Relaxed structures: Ca3Pd2Sn3

Films of Ca3Pd2Sn3 with (010) faces were cut to different thicknesses. Each has the bulk's composition, and bare surfaces. Indices refer to the conventional cell of the ordered crystal (C2/m). The in-plane lattice was held at the bulk's, and all atoms relaxed.

Ca3Pd2Sn3 (C2/m), relaxed in r2SCAN:
{"group": "C2/m", "cell": {"a": 16.596, "b": 4.653, "c": 5.279, "beta": 101.29}, "sites": [["Ca", "2a", 0, 0, 0], ["Ca", "4i", 0.1553, 0, 0.5824], ["Pd", "4i", 0.2174, 0, 0.1089], ["Sn", "2d", 0, 0.5, 0.5], ["Sn", "4i", 0.1387, 0.5, 0.0824]]}

The (010) surface of Ca3Pd2Sn3 (C2/m), 4.6 Å film, relaxed in PBEsol:
16
Lattice="16.1719 0.0018 0 -0.6338 5.1942 0 0 0 15.3114" pbc="T T F"
Ca 7.77 2.598 6.355
Sn 2.087 0.435 6.535
Ca 10.801 0.442 6.546
Pd 4.307 2.051 6.516
Pd 11.23 3.146 6.517
Ca 4.738 4.755 6.548
Sn 13.452 4.759 6.534
Sn -0.318 2.597 7.125
Sn 8.087 0.001 8.186
Pd 3.462 0.547 8.795
Sn 5.683 2.163 8.776
Ca 13.14 2.157 8.765
Ca 2.397 3.038 8.764
Sn 9.855 3.035 8.777
Pd 12.077 4.648 8.794
Ca -0.001 0 8.956

The (010) surface of Ca3Pd2Sn3 (C2/m), 4.6 Å film, relaxed in r2SCAN:
16
Lattice="16.3948 -0.005 0 -0.6448 5.2391 0 0 0 15.3114" pbc="T T F"
Ca 7.875 2.617 6.358
Pd 4.366 2.066 6.5
Pd 11.384 3.169 6.501
Sn 2.139 0.432 6.551
Ca 10.943 0.436 6.554
Ca 4.807 4.798 6.556
Sn 13.612 4.801 6.55
Sn -0.323 2.619 7.141
Sn 8.198 -0.002 8.171
Pd 3.509 0.551 8.811
Sn 5.736 2.185 8.76
Ca 13.327 2.176 8.757
Ca 2.423 3.058 8.756
Sn 10.013 3.05 8.761
Pd 12.241 4.682 8.811
Ca 0 0 8.953

The (010) surface of Ca3Pd2Sn3 (C2/m), 6.9 Å film, relaxed in PBEsol:
24
Lattice="16.1719 0.0018 0 -0.6338 5.1942 0 0 0 17.6198" pbc="T T F"
Sn 2.061 0.397 6.399
Sn 13.477 4.798 6.398
Pd 4.201 2.026 6.596
Sn -0.316 2.598 6.638
Ca 7.768 2.598 6.633
Pd 11.338 3.17 6.595
Ca 10.785 0.429 6.725
Ca 4.752 4.767 6.727
Ca 0 0 8.81
Sn 8.086 0.001 8.81
Pd 3.348 0.5 8.81
Ca 13.409 2.211 8.809
Sn 5.573 2.258 8.811
Sn 9.965 2.938 8.809
Ca 2.129 2.985 8.811
Pd 12.19 4.696 8.809
Ca 10.786 0.429 10.893
Ca 4.753 4.767 10.894
Pd 4.2 2.026 11.024
Sn -0.318 2.596 10.982
Ca 7.77 2.598 10.987
Pd 11.337 3.17 11.023
Sn 2.061 0.398 11.222
Sn 13.477 4.799 11.221

The (010) surface of Ca3Pd2Sn3 (C2/m), 6.9 Å film, relaxed in r2SCAN:
24
Lattice="16.3948 -0.005 0 -0.6448 5.2391 0 0 0 17.6198" pbc="T T F"
Sn 2.097 0.411 6.387
Sn 13.653 4.823 6.386
Pd 4.259 2.034 6.575
Sn -0.321 2.621 6.599
Pd 11.492 3.199 6.574
Ca 10.948 0.431 6.717
Ca 7.874 2.617 6.681
Ca 4.802 4.802 6.718
Ca 0 0 8.81
Sn 8.197 -0.002 8.81
Pd 3.365 0.508 8.81
Ca 13.626 2.223 8.808
Sn 5.596 2.265 8.811
Ca 2.124 3.011 8.812
Sn 10.154 2.969 8.809
Pd 12.385 4.726 8.809
Ca 10.948 0.432 10.901
Ca 7.876 2.617 10.939
Ca 4.802 4.803 10.903
Pd 4.258 2.035 11.046
Sn -0.324 2.618 11.02
Pd 11.491 3.2 11.045
Sn 2.097 0.411 11.234
Sn 13.653 4.823 11.233

The (010) surface of Ca3Pd2Sn3 (C2/m), 9.2 Å film, relaxed in PBEsol:
32
Lattice="16.1719 0.0018 0 -0.6338 5.1942 0 0 0 19.9282" pbc="T T F"
Ca 7.786 2.598 6.331
Ca 11.416 0.261 6.388
Ca 4.111 4.922 6.399
Sn 1.564 0.069 6.638
Sn 13.972 5.047 6.621
Pd 13.249 2.36 7.249
Pd 2.294 2.754 7.218
Sn 7.437 5.192 7.735
Sn 15.853 2.582 7.756
Sn 4.896 2.326 8.144
Sn 10.655 2.864 8.141
Pd 12.551 4.793 8.94
Pd 2.987 0.412 8.953
Ca 10.475 0.278 9.903
Ca 5.064 4.91 9.93
Ca 15.534 5.194 9.904
Ca 13.466 2.322 10.025
Ca 7.773 2.6 10.024
Ca 2.071 2.882 9.998
Pd 4.782 2.186 10.975
Pd 10.756 3.001 10.988
Sn 2.873 0.272 11.784
Sn 12.652 4.93 11.787
Sn 8.088 0.018 12.172
Sn -0.302 2.6 12.193
Pd 10.692 0.239 12.679
Pd 4.841 5.038 12.71
Sn 6.205 2.529 13.29
Sn 9.335 2.747 13.307
Ca 12.525 2.339 13.54
Ca 3.025 2.87 13.529
Ca 16.154 0.001 13.597

The (010) surface of Ca3Pd2Sn3 (C2/m), 9.2 Å film, relaxed in r2SCAN:
32
Lattice="16.3948 -0.005 0 -0.6448 5.2391 0 0 0 19.9282" pbc="T T F"
Ca 7.893 2.615 6.302
Ca 11.622 0.264 6.361
Ca 4.124 4.949 6.38
Sn 1.573 0.045 6.645
Sn 14.186 5.103 6.628
Pd 13.467 2.399 7.245
Pd 2.292 2.749 7.209
Sn 7.541 5.231 7.689
Sn -0.322 2.606 7.763
Sn 4.933 2.336 8.11
Sn 10.831 2.879 8.107
Pd 3.015 0.423 8.971
Pd 12.74 4.817 8.957
Ca 16.392 -0.004 9.934
Ca 10.616 0.277 9.884
Ca 5.134 4.952 9.911
Ca 13.654 2.335 10.044
Ca 7.878 2.616 9.995
Ca 2.097 2.904 10.017
Pd 4.86 2.194 10.957
Pd 10.885 3.034 10.971
Sn 2.942 0.281 11.818
Sn 12.794 4.972 11.821
Sn 8.197 0.011 12.165
Sn -0.31 2.625 12.239
Pd 10.803 0.213 12.683
Pd 4.938 5.107 12.72
Sn 6.302 2.572 13.283
Sn 9.439 2.748 13.3
Ca 3.106 2.907 13.548
Ca 16.377 -0.003 13.626
Ca 12.648 2.348 13.567

The (010) surface of Ca3Pd2Sn3 (C2/m), 11.5 Å film, relaxed in PBEsol:
40
Lattice="16.1719 0.0018 0 -0.6338 5.1942 0 0 0 22.2365" pbc="T T F"
Sn 2.042 0.48 6.379
Sn 13.496 4.72 6.379
Pd 4.214 2.045 6.582
Ca 7.769 2.598 6.595
Sn 15.853 2.593 6.569
Pd 11.326 3.152 6.582
Ca 10.806 0.413 6.71
Ca 4.731 4.783 6.709
Sn 8.086 0.001 8.718
Pd 3.371 0.564 8.813
Sn 5.569 2.293 8.796
Sn 9.969 2.903 8.796
Pd 12.167 4.632 8.813
Ca -0.634 5.193 8.826
Ca 13.393 2.181 8.87
Ca 2.144 3.015 8.868
Sn 2.14 0.324 11.118
Ca 10.576 0.374 11.118
Pd 4.316 2.058 11.118
Sn -0.317 2.597 11.118
Ca 7.769 2.598 11.118
Pd 11.222 3.138 11.118
Ca 4.962 4.822 11.118
Sn 13.398 4.872 11.119
Ca 0 0.001 13.41
Pd 3.371 0.564 13.423
Ca 13.394 2.181 13.368
Sn 5.569 2.293 13.441
Sn 9.969 2.903 13.44
Ca 2.145 3.015 13.366
Pd 12.167 4.632 13.424
Sn 8.086 0 13.519
Ca 10.807 0.413 15.527
Ca 4.732 4.783 15.527
Ca 7.769 2.598 15.641
Pd 4.212 2.044 15.654
Sn -0.315 2.603 15.667
Pd 11.324 3.151 15.655
Sn 2.042 0.476 15.857
Sn 13.496 4.716 15.858

The (010) surface of Ca3Pd2Sn3 (C2/m), 11.5 Å film, relaxed in r2SCAN:
40
Lattice="16.3948 -0.005 0 -0.6448 5.2391 0 0 0 22.2365" pbc="T T F"
Sn 2.095 0.647 6.311
Sn 15.911 2.216 6.436
Sn 13.657 4.775 6.355
Pd 4.296 2.148 6.532
Ca 7.868 2.697 6.616
Pd 11.457 3.222 6.568
Ca 4.744 4.885 6.647
Ca 10.948 0.449 6.709
Sn 8.158 0.082 8.702
Pd 3.388 0.595 8.763
Sn 5.589 2.344 8.779
Sn 10.129 2.932 8.796
Ca 2.119 3.041 8.788
Pd 12.366 4.659 8.816
Ca 15.743 5.173 8.816
Ca 13.582 2.181 8.896
Sn 2.185 0.328 11.086
Ca 10.726 0.362 11.131
Pd 4.369 2.078 11.114
Sn -0.322 2.62 11.118
Ca 7.875 2.617 11.118
Pd 11.381 3.156 11.122
Ca 5.024 4.872 11.106
Sn 13.565 4.906 11.15
Ca 2.168 3.054 13.34
Ca 0.007 0.061 13.421
Pd 3.384 0.575 13.421
Ca 13.631 2.193 13.449
Sn 5.621 2.302 13.44
Sn 10.161 2.89 13.458
Pd 12.362 4.639 13.473
Sn 7.592 5.152 13.534
Ca 4.802 4.785 15.528
Ca 11.006 0.349 15.59
Ca 7.882 2.537 15.621
Pd 4.293 2.013 15.669
Pd 11.454 3.086 15.704
Sn -0.161 3.018 15.801
Sn 2.093 0.46 15.882
Sn 13.655 4.587 15.926
